Computed properties of BaSrAuGa (R3m)

This crystal was built from BaSrIrGa (R3m) by replacing Ir by Au.

Method
Structure relaxed by r2SCAN in our DFT code. Relaxed separately: the hybrid HSE06 (our DFT code).

Computing times, on virtual CPUs of a shared AMD EPYC server
Method | k-points | One run
r2SCAN (our DFT code) | 10×10×10 | 2.2 min on 1 CPU
r2SCAN+rVV10 (our DFT code) | 10×10×10 | 71 s on 1 CPU
HSEsol (our DFT code) | 8×8×8 | 53 s on 8 CPUs
HSE06 (our DFT code) | 8×8×8 | 56 s on 8 CPUs
One run is the wall time to compute the 4-atom cell from scratch, at fixed geometry with those k-points, plus any analysis of its bands, orbitals and charges, which differs between methods.

The plasma energy is the unscreened one, from the bands' slopes on the Fermi surface, which was sampled on a fine grid of its own, and not on the k-mesh. It is not the plasmon's energy, which is shifted by transitions between bands. Among metals that have been measured, Drude fits to optical data mostly come within 10% of such values for simple and noble metals. They are up to about 40% lower for transition metals and their compounds, and lower still for strongly correlated ones. The mean over directions is a root mean square. Spin-orbit coupling can matter with Au: in tests on metals with 5d elements, it lowered the plasma energy by 5% typically and 17% at most. The resistivity is only the part that phonons cause in a perfect, ordered crystal, by the Boltzmann equation with harmonic phonons and no thermal expansion. In tests, half of 74 compounds measured 1.1 to 2 times r2SCAN's value, or 1.2 to 2.1 times PBEsol's, in part from their defects. A quarter measured more, carbides often several times as much, and a few about a third less than was computed. Spin-orbit coupling is left out, and can matter with Au: in tests with Ta, W, Re, Ir and Pt, leaving it out put the resistivity 4 to 36% low. The mean over directions is the inverse of the mean conductivity, and is near a polycrystal's value. HSE06 tends to make a metal's bands too wide and its moments too large, so a GGA is often nearer to measurement.

Structure
data_BaSrAuGa
_symmetry_space_group_name_H-M 'R3m'
_symmetry_Int_Tables_number 160
_cell_length_a 4.634
_cell_length_b 4.634
_cell_length_c 24.768
_cell_angle_alpha 90
_cell_angle_beta 90
_cell_angle_gamma 120
loop_
_atom_site_label
_atom_site_fract_x
_atom_site_fract_y
_atom_site_fract_z
Ga1 0 0 0.7542
Sr1 0 0 0.1648
Ba1 0 0 0.0023
Au1 0 0 0.4218

Stability
At 0 K, r2SCAN finds no imaginary vibration in a supercell of 256 atoms.

Properties
Property | r2SCAN | HSE06
Formation energy (eV/atom) | −0.582 | −0.530
Volume per atom (Å³) | 38.38 | 38.84
Resistivity from phonons at 300 K (mean over directions), in μΩ cm | 72.1 | n/a
Drude plasma energy (mean over directions), in eV | 2.36 | n/a

It has no band gap in r2SCAN. It has none in HSEsol or HSE06 either. LDA in the program GPAW disagrees on the volume per atom, giving 34.73 Å³.